Relaxed structures: ZrTi4

In ZrTi4, one Ti atom in 24 was replaced by Sc or W. All runs used one cell of 30 atoms, in which the atoms and the lattice relaxed.

ZrTi4 (C2/m), relaxed in r2SCAN:
{"group": "C2/m", "cell": {"a": 9.393, "b": 4.18, "c": 6.642, "beta": 134.84}, "sites": [["Ti", "4i", 0.0929, 0.5, 0.7844], ["Ti", "4i", 0.1919, 0, 0.5985], ["Zr", "2a", 0, 0, 0]]}

ZrTi4 (C2/m), relaxed in PBEsol:
{"group": "C2/m", "cell": {"a": 9.294, "b": 4.106, "c": 6.569, "beta": 134.84}, "sites": [["Ti", "4i", 0.0935, 0.5, 0.7854], ["Ti", "4i", 0.1922, 0, 0.5987], ["Zr", "2a", 0, 0, 0]]}

ZrTi4 (C2/m), relaxed in HSE06:
{"group": "C2/m", "cell": {"a": 9.397, "b": 4.176, "c": 6.645, "beta": 134.95}, "sites": [["Ti", "4i", 0.0929, 0.5, 0.4027], ["Ti", "4i", 0.19, 0, 0.7823], ["Zr", "2a", 0, 0, 0]]}

ZrTi4 (C2/m), relaxed in HSE12:
{"group": "C2/m", "cell": {"a": 9.397, "b": 4.181, "c": 6.638, "beta": 134.92}, "sites": [["Ti", "4i", 0.0923, 0.5, 0.4023], ["Ti", "4i", 0.1899, 0, 0.7817], ["Zr", "2a", 0, 0, 0]]}

Sc substituting for Ti in ZrTi4 (C2/m), 1 in 24, relaxed in r2SCAN:
30
Lattice="-3.3491 3.3445 -6.2853 3.3491 -3.3445 -6.2853 -6.6724 -6.6634 0" pbc="T T T"
Ti -6.099 -4.584 -10.46
Zr -3.324 -3.284 -10.451
Ti -0.61 -2.054 -10.485
Ti -3.964 -5.379 -8.413
Ti -7.963 -4.026 -8.417
Ti -1.283 -3.951 -8.39
Ti -5.358 -2.727 -8.418
Ti 1.283 -2.736 -8.363
Ti -2.712 -1.253 -8.366
Zr 0.015 -0.014 -8.386
Ti -4.605 -7.276 -6.285
Ti -2.1 -5.991 -6.285
Ti -5.991 -4.66 -6.285
Ti 0.595 -4.633 -6.285
Zr 3.285 -3.378 -6.285
Zr -3.333 -3.322 -6.285
Ti -0.617 -2.066 -6.285
Sc -7.33 -2.031 -6.285
Ti -4.577 -0.571 -6.285
Ti -2.026 0.641 -6.285
Ti -3.964 -5.379 -4.158
Ti -7.963 -4.026 -4.154
Ti -1.283 -3.951 -4.181
Ti -5.358 -2.727 -4.152
Ti 1.283 -2.736 -4.208
Ti -2.712 -1.253 -4.205
Zr 0.015 -0.014 -4.184
Ti -6.099 -4.584 -2.111
Zr -3.324 -3.284 -2.119
Ti -0.61 -2.054 -2.086

Sc substituting for Ti in ZrTi4 (C2/m), 1 in 24, relaxed in PBEsol:
30
Lattice="-3.3078 3.3041 -6.1794 3.3078 -3.3041 -6.1794 -6.5959 -6.5885 0" pbc="T T T"
Ti -6.023 -4.536 -10.281
Zr -3.287 -3.245 -10.275
Ti -0.608 -2.028 -10.307
Ti -3.92 -5.318 -8.271
Ti -7.877 -3.981 -8.271
Ti -1.271 -3.903 -8.25
Ti -5.294 -2.695 -8.27
Ti 1.268 -2.704 -8.227
Ti -2.673 -1.242 -8.219
Zr 0.016 -0.015 -8.242
Ti -4.554 -7.195 -6.179
Ti -2.072 -5.925 -6.179
Ti -5.915 -4.61 -6.179
Ti 0.583 -4.582 -6.179
Zr -3.293 -3.286 -6.179
Zr 3.245 -3.331 -6.179
Sc -7.248 -2.008 -6.179
Ti -0.609 -2.04 -6.179
Ti -4.531 -0.574 -6.179
Ti -2 0.634 -6.179
Ti -3.92 -5.318 -4.087
Ti -7.877 -3.981 -4.088
Ti -1.271 -3.903 -4.109
Ti -5.294 -2.695 -4.089
Ti 1.268 -2.704 -4.132
Ti -2.673 -1.242 -4.14
Zr 0.016 -0.015 -4.117
Ti -6.023 -4.536 -2.078
Zr -3.287 -3.245 -2.084
Ti -0.608 -2.028 -2.052

Sc substituting for Ti in ZrTi4 (C2/m), 1 in 24, relaxed in HSE06:
30
Lattice="-3.3435 3.3495 -6.2808 3.3435 -3.3495 -6.2808 -6.6649 -6.6768 0" pbc="T T T"
Ti -6.093 -4.578 -10.458
Ti -0.61 -2.064 -10.484
Zr -3.317 -3.293 -10.431
Zr -6.652 -6.684 -8.378
Ti -3.963 -5.393 -8.39
Ti -7.928 -4.038 -8.421
Ti -1.27 -3.967 -8.381
Ti -5.365 -2.75 -8.432
Ti 1.274 -2.747 -8.356
Ti -2.726 -1.243 -8.36
Ti -4.594 -7.292 -6.281
Ti -2.105 -6.003 -6.281
Ti -6.004 -4.656 -6.281
Ti 0.611 -4.625 -6.281
Zr 3.278 -3.397 -6.281
Zr -3.331 -3.323 -6.281
Ti -0.618 -2.08 -6.281
Sc -7.317 -2.045 -6.281
Ti -4.553 -0.547 -6.281
Ti -2.031 0.642 -6.281
Zr -6.652 -6.684 -4.184
Ti -3.963 -5.393 -4.171
Ti -1.27 -3.967 -4.181
Ti 1.274 -2.747 -4.205
Ti -2.726 -1.243 -4.201
Ti -7.928 -4.038 -4.141
Ti -5.365 -2.75 -4.129
Ti -6.093 -4.578 -2.103
Zr -3.317 -3.293 -2.13
Ti -0.61 -2.064 -2.078

Sc substituting for Ti in ZrTi4 (C2/m), 1 in 24, relaxed in HSE12:
30
Lattice="-3.3384 3.3494 -6.294 3.3384 -3.3494 -6.294 -6.6586 -6.6805 0" pbc="T T T"
Ti -6.09 -4.58 -10.473
Ti -0.614 -2.059 -10.519
Zr -3.313 -3.295 -10.447
Ti -5.362 -2.761 -8.462
Zr -6.644 -6.69 -8.385
Ti -3.951 -5.393 -8.403
Ti -7.913 -4.043 -8.435
Ti -1.272 -3.968 -8.407
Ti 1.273 -2.759 -8.383
Ti -2.735 -1.241 -8.378
Ti -4.583 -7.284 -6.294
Ti -2.104 -6.002 -6.294
Ti -6.013 -4.663 -6.294
Ti 0.619 -4.625 -6.294
Zr 3.265 -3.396 -6.294
Zr -3.328 -3.326 -6.294
Ti -0.6 -2.087 -6.294
Sc -7.31 -2.047 -6.294
Ti -4.544 -0.528 -6.294
Ti -2.029 0.644 -6.294
Zr -6.644 -6.69 -4.203
Ti -3.951 -5.393 -4.185
Ti -7.913 -4.043 -4.153
Ti -1.272 -3.968 -4.181
Ti 1.273 -2.759 -4.205
Ti -2.735 -1.241 -4.21
Ti -5.362 -2.761 -4.126
Ti -6.09 -4.58 -2.115
Zr -3.313 -3.295 -2.141
Ti -0.614 -2.059 -2.069

W substituting for Ti in ZrTi4 (C2/m), 1 in 24, relaxed in r2SCAN:
30
Lattice="-3.3235 3.2999 -6.3239 3.3235 -3.2999 -6.3239 -6.6135 -6.5663 0" pbc="T T T"
Zr -3.306 -3.328 -10.551
Ti -6.053 -4.536 -10.539
Ti -0.614 -2.023 -10.543
Ti -5.325 -2.677 -8.466
Ti -2.716 -1.274 -8.462
Zr -6.618 -6.531 -8.441
Ti -3.894 -5.313 -8.384
Ti -1.274 -3.919 -8.419
Ti -7.892 -3.801 -8.412
Ti 1.272 -2.666 -8.428
Ti -4.619 -7.185 -6.324
Ti -2.002 -6.056 -6.324
Ti -6.031 -4.535 -6.324
Ti 0.68 -4.54 -6.324
Zr -3.335 -3.285 -6.324
Zr -9.906 -3.244 -6.324
W -7.131 -2.043 -6.324
Ti -0.631 -2.01 -6.324
Ti -4.571 -0.601 -6.324
Ti -2.061 0.589 -6.324
Ti -3.894 -5.313 -4.264
Zr -6.618 -6.531 -4.207
Ti -1.274 -3.919 -4.229
Ti -7.892 -3.801 -4.235
Ti -5.325 -2.677 -4.182
Ti 1.272 -2.666 -4.219
Ti -2.716 -1.274 -4.186
Ti -6.053 -4.536 -2.108
Zr -3.306 -3.328 -2.096
Ti -0.614 -2.023 -2.105

W substituting for Ti in ZrTi4 (C2/m), 1 in 24, relaxed in PBEsol:
30
Lattice="-3.285 3.2622 -6.22 3.285 -3.2622 -6.22 -6.5443 -6.4989 0" pbc="T T T"
Ti -5.973 -4.497 -10.386
Zr -3.263 -3.29 -10.385
Ti -0.601 -2 -10.36
Zr -6.556 -6.464 -8.303
Ti -1.268 -3.876 -8.269
Ti -7.807 -3.78 -8.292
Ti -5.266 -2.654 -8.342
Ti 1.258 -2.635 -8.286
Ti -2.684 -1.26 -8.331
Ti -3.867 -5.252 -8.247
Ti -4.575 -7.115 -6.22
Ti -1.99 -5.963 -6.22
Ti -5.964 -4.489 -6.22
Ti 0.666 -4.492 -6.22
Zr -9.796 -3.23 -6.22
Zr -3.309 -3.24 -6.22
W -7.056 -2.023 -6.22
Ti -0.637 -1.985 -6.22
Ti -4.517 -0.592 -6.22
Ti -2.034 0.577 -6.22
Ti -3.867 -5.252 -4.193
Ti -1.268 -3.876 -4.171
Ti 1.258 -2.635 -4.154
Zr -6.556 -6.464 -4.137
Ti -7.807 -3.78 -4.148
Ti -5.266 -2.654 -4.098
Ti -2.684 -1.26 -4.109
Ti -5.973 -4.497 -2.054
Zr -3.263 -3.29 -2.055
Ti -0.601 -2 -2.08

W substituting for Ti in ZrTi4 (C2/m), 1 in 24, relaxed in HSE06:
30
Lattice="-3.3275 3.3068 -6.3094 3.3275 -3.3068 -6.3094 -6.6159 -6.5744 0" pbc="T T T"
Ti -6.09 -4.528 -10.496
Zr -3.31 -3.332 -10.53
Ti -0.626 -2.043 -10.539
Zr -6.612 -6.546 -8.422
Ti -3.881 -5.33 -8.372
Ti -1.266 -3.923 -8.431
Ti -7.888 -3.785 -8.383
Ti -5.319 -2.662 -8.448
Ti 1.261 -2.668 -8.394
Ti -2.731 -1.27 -8.447
Zr -3.264 -9.841 -6.309
Ti -4.622 -7.189 -6.309
Ti -2.035 -6.091 -6.309
Ti -6.025 -4.554 -6.309
Ti 0.704 -4.534 -6.309
Zr -3.338 -3.3 -6.309
W -7.101 -2.073 -6.309
Ti -0.608 -2.022 -6.309
Ti -4.555 -0.61 -6.309
Ti -2.066 0.601 -6.309
Zr -6.612 -6.546 -4.197
Ti -3.881 -5.33 -4.246
Ti -1.266 -3.923 -4.188
Ti -7.888 -3.785 -4.236
Ti -5.319 -2.662 -4.171
Ti 1.261 -2.668 -4.225
Ti -2.731 -1.27 -4.172
Ti -6.09 -4.528 -2.123
Zr -3.31 -3.332 -2.089
Ti -0.626 -2.043 -2.08

W substituting for Ti in ZrTi4 (C2/m), 1 in 24, relaxed in HSE12 (doubtful: this method may have relaxed the cell to another structure than the given one):
30
Lattice="-3.387 3.2579 -6.4291 3.387 -3.2579 -6.4291 -6.627 -6.3691 0" pbc="T T T"
Zr -3.32 -3.266 -10.725
Ti -0.677 -1.952 -10.74
Ti -6.264 -4.367 -10.641
Ti -1.227 -3.825 -8.701
Zr -6.607 -6.279 -8.572
Ti -7.953 -3.464 -8.569
Ti -5.299 -2.61 -8.606
Ti -2.702 -1.26 -8.59
Ti -3.712 -5.175 -8.463
Ti 1.26 -2.644 -8.481
Zr -3.201 -9.517 -6.429
Ti -4.651 -6.995 -6.429
Ti -1.982 -6.211 -6.429
Ti 0.821 -4.507 -6.429
Ti -6.197 -4.363 -6.429
Zr -3.419 -3.229 -6.429
W -7.09 -1.987 -6.429
Ti -0.616 -1.868 -6.429
Ti -4.559 -0.554 -6.429
Ti -2.063 0.566 -6.429
Ti -3.712 -5.175 -4.395
Ti 1.26 -2.644 -4.378
Zr -6.607 -6.279 -4.286
Ti -7.953 -3.464 -4.289
Ti -5.299 -2.61 -4.252
Ti -2.702 -1.26 -4.268
Ti -1.227 -3.825 -4.157
Ti -6.264 -4.367 -2.217
Zr -3.32 -3.266 -2.134
Ti -0.677 -1.952 -2.118
